Relaxed structures: GaAl2P2As

In GaAl2P2As, every As atom was replaced by N or Sb. Each began in the structure of GaAl2P2As, and the atoms and the lattice relaxed within its symmetry.

GaAl2P2As (Imm2), relaxed in rSCAN (VASP):
{"group": "Imm2", "cell": {"a": 3.915, "b": 3.916, "c": 16.567}, "sites": [["Al", "2a", 0, 0, 0.3332], ["Al", "2a", 0, 0, 0.9962], ["As", "2b", 0, 0.5, 0.5832], ["Ga", "2a", 0, 0, 0.6704], ["P", "2b", 0, 0.5, 0.2522], ["P", "2b", 0, 0.5, 0.9148]]}

GaAl2P2As (Imm2), relaxed in mBEEF (VASP):
{"group": "Imm2", "cell": {"a": 3.918, "b": 3.923, "c": 16.582}, "sites": [["Al", "2b", 0, 0.5, 0.0038], ["Al", "2b", 0, 0.5, 0.6666], ["As", "2a", 0, 0, 0.917], ["Ga", "2b", 0, 0.5, 0.3297], ["P", "2a", 0, 0, 0.2476], ["P", "2a", 0, 0, 0.5852]]}

GaAl2P2N (Imm2), relaxed in mBEEF (VASP):
{"group": "Imm2", "cell": {"a": 3.593, "b": 3.67, "c": 15.197}, "sites": [["Al", "2a", 0, 0, 0.0223], ["Al", "2a", 0, 0, 0.3346], ["Ga", "2a", 0, 0, 0.6453], ["N", "2b", 0, 0.5, 0.5784], ["P", "2b", 0, 0.5, 0.2405], ["P", "2b", 0, 0.5, 0.9289]]}

GaAl2P2Sb (Imm2), relaxed in rSCAN (VASP):
{"group": "Imm2", "cell": {"a": 4.027, "b": 4.029, "c": 17.038}, "sites": [["Al", "2b", 0, 0.5, 0.333], ["Al", "2b", 0, 0.5, 0.987], ["Ga", "2b", 0, 0.5, 0.6791], ["P", "2a", 0, 0, 0.2569], ["P", "2a", 0, 0, 0.91], ["Sb", "2a", 0, 0, 0.584]]}

GaAl2P2Sb (Imm2), relaxed in mBEEF (VASP):
{"group": "Imm2", "cell": {"a": 4.021, "b": 4.026, "c": 17.089}, "sites": [["Al", "2a", 0, 0, 0.0127], ["Al", "2a", 0, 0, 0.6667], ["Ga", "2a", 0, 0, 0.3216], ["P", "2b", 0, 0.5, 0.2431], ["P", "2b", 0, 0.5, 0.5896], ["Sb", "2b", 0, 0.5, 0.9163]]}

GaAl2P2Sb (Imm2), held on the lattice of GaAl2P2As, relaxed in mBEEF (VASP):
{"group": "Imm2", "cell": {"a": 3.918, "b": 3.923, "c": 16.582}, "sites": [["Al", "2b", 0, 0.5, 0.0134], ["Al", "2b", 0, 0.5, 0.667], ["Ga", "2b", 0, 0.5, 0.3201], ["P", "2a", 0, 0, 0.2431], ["P", "2a", 0, 0, 0.5903], ["Sb", "2a", 0, 0, 0.9161]]}
